Relaxed structures: AlZr2NbO8

In AlZr2NbO8, a fraction x of the Zr atoms was replaced by Hf. Every composition used one cell of 12 atoms with 2 of these sites, and the atoms and the lattice relaxed.

AlHfZrNbO8 (I-4), unstable to distortion according to a learned potential, relaxed in PBEsol (VASP):
{"group": "I-4", "cell": {"a": 4.926, "c": 10.318}, "sites": [["Al", "2c", 0, 0.5, 0.25], ["Hf", "2d", 0, 0.5, 0.75], ["Nb", "2a", 0, 0, 0], ["O", "8g", 0.1865, 0.7203, 0.912], ["O", "8g", 0.2005, 0.2564, 0.3393], ["Zr", "2b", 0, 0, 0.5]]}

AlHf2NbO8 (I-4), unstable to distortion according to a learned potential, relaxed in r2SCAN (VASP):
{"group": "I-4", "cell": {"a": 4.918, "c": 10.347}, "sites": [["Al", "2c", 0, 0.5, 0.25], ["Hf", "2b", 0, 0, 0.5], ["Hf", "2d", 0, 0.5, 0.75], ["Nb", "2a", 0, 0, 0], ["O", "8g", 0.1871, 0.7179, 0.9139], ["O", "8g", 0.1978, 0.2552, 0.3384]]}

AlHf2NbO8 (I-4), unstable to distortion according to a learned potential, relaxed in PBEsol (VASP):
{"group": "I-4", "cell": {"a": 4.911, "c": 10.291}, "sites": [["Al", "2c", 0, 0.5, 0.25], ["Hf", "2b", 0, 0, 0.5], ["Hf", "2d", 0, 0.5, 0.75], ["Nb", "2a", 0, 0, 0], ["O", "8g", 0.1886, 0.7194, 0.9125], ["O", "8g", 0.1993, 0.2551, 0.3399]]}
